Relaxed structures: Cs2LiBiBr6

A uniaxial stress strained Cs2LiBiBr6 along [111]. Positive strain is tensile. The atoms and the rest of the lattice relaxed, so that the only stress is the imposed one.

Cs2LiBiBr6 (Fm-3m), relaxed in PBEsol (VASP):
{"group": "Fm-3m", "cell": {"a": 11.055}, "sites": [["Bi", "4a", 0, 0, 0], ["Br", "24e", 0, 0, 0.2563], ["Cs", "8c", 0.25, 0.25, 0.25], ["Li", "4b", 0, 0, 0.5]]}

Cs2LiBiBr6 (Fm-3m), relaxed in PBE+D3 (SIESTA):
{"group": "Fm-3m", "cell": {"a": 11.242}, "sites": [["Bi", "4a", 0, 0, 0], ["Br", "24e", 0, 0, 0.256], ["Cs", "8c", 0.25, 0.25, 0.25], ["Li", "4b", 0, 0, 0.5]]}

Cs2LiBiBr6 (Fm-3m), -1% uniaxial strain along [111], relaxed in PBEsol (VASP):
{"group": "R-3m", "cell": {"a": 7.84, "c": 18.956}, "sites": [["Bi", "3a", 0, 0, 0], ["Br", "18h", 0.0083, 0.5042, 0.2477], ["Cs", "6c", 0, 0, 0.2504], ["Li", "3b", 0, 0, 0.5]]}

Cs2LiBiBr6 (Fm-3m), -1% uniaxial strain along [111], relaxed in PBE+D3 (SIESTA):
{"group": "R-3m", "cell": {"a": 7.971, "c": 19.277}, "sites": [["Bi", "3a", 0, 0, 0], ["Br", "18h", 0.008, 0.504, 0.2478], ["Cs", "6c", 0, 0, 0.2504], ["Li", "3b", 0, 0, 0.5]]}

Cs2LiBiBr6 (Fm-3m), -0.5% uniaxial strain along [111], relaxed in PBEsol (VASP):
{"group": "R-3m", "cell": {"a": 7.828, "c": 19.052}, "sites": [["Bi", "3a", 0, 0, 0], ["Br", "18h", 0.0084, 0.5042, 0.2478], ["Cs", "6c", 0, 0, 0.2502], ["Li", "3b", 0, 0, 0.5]]}

Cs2LiBiBr6 (Fm-3m), -0.5% uniaxial strain along [111], relaxed in PBE+D3 (SIESTA):
{"group": "R-3m", "cell": {"a": 7.96, "c": 19.374}, "sites": [["Bi", "3a", 0, 0, 0], ["Br", "18h", 0.008, 0.504, 0.2479], ["Cs", "6c", 0, 0, 0.2502], ["Li", "3b", 0, 0, 0.5]]}

Cs2LiBiBr6 (Fm-3m), +0.5% uniaxial strain along [111], relaxed in PBEsol (VASP):
{"group": "R-3m", "cell": {"a": 7.806, "c": 19.243}, "sites": [["Bi", "3a", 0, 0, 0], ["Br", "18h", 0.0084, 0.5042, 0.248], ["Cs", "6c", 0, 0, 0.2498], ["Li", "3b", 0, 0, 0.5]]}

Cs2LiBiBr6 (Fm-3m), +0.5% uniaxial strain along [111], relaxed in PBE+D3 (SIESTA):
{"group": "R-3m", "cell": {"a": 7.938, "c": 19.569}, "sites": [["Bi", "3a", 0, 0, 0], ["Br", "18h", 0.008, 0.504, 0.2481], ["Cs", "6c", 0, 0, 0.2498], ["Li", "3b", 0, 0, 0.5]]}

Cs2LiBiBr6 (Fm-3m), +1% uniaxial strain along [111], relaxed in PBEsol (VASP):
{"group": "R-3m", "cell": {"a": 7.795, "c": 19.339}, "sites": [["Bi", "3a", 0, 0, 0], ["Br", "18h", 0.0084, 0.5042, 0.2481], ["Cs", "6c", 0, 0, 0.2496], ["Li", "3b", 0, 0, 0.5]]}

Cs2LiBiBr6 (Fm-3m), +1% uniaxial strain along [111], relaxed in PBE+D3 (SIESTA):
{"group": "R-3m", "cell": {"a": 7.928, "c": 19.666}, "sites": [["Bi", "3a", 0, 0, 0], ["Br", "18h", 0.008, 0.504, 0.2482], ["Cs", "6c", 0, 0, 0.2496], ["Li", "3b", 0, 0, 0.5]]}

Cs2LiBiBr6 (Fm-3m), +1% uniaxial strain along [111], other dimensions held, relaxed in PBEsol (VASP):
{"group": "R-3m", "cell": {"a": 7.817, "c": 19.339}, "sites": [["Bi", "3a", 0, 0, 0], ["Br", "18h", 0.008, 0.504, 0.2482], ["Cs", "6c", 0, 0, 0.2497], ["Li", "3b", 0, 0, 0.5]]}

Cs2LiBiBr6 (Fm-3m), +1% uniaxial strain along [111], other dimensions held, relaxed in PBE+D3 (SIESTA):
{"group": "R-3m", "cell": {"a": 7.949, "c": 19.666}, "sites": [["Bi", "3a", 0, 0, 0], ["Br", "18h", 0.0077, 0.5038, 0.2483], ["Cs", "6c", 0, 0, 0.2497], ["Li", "3b", 0, 0, 0.5]]}
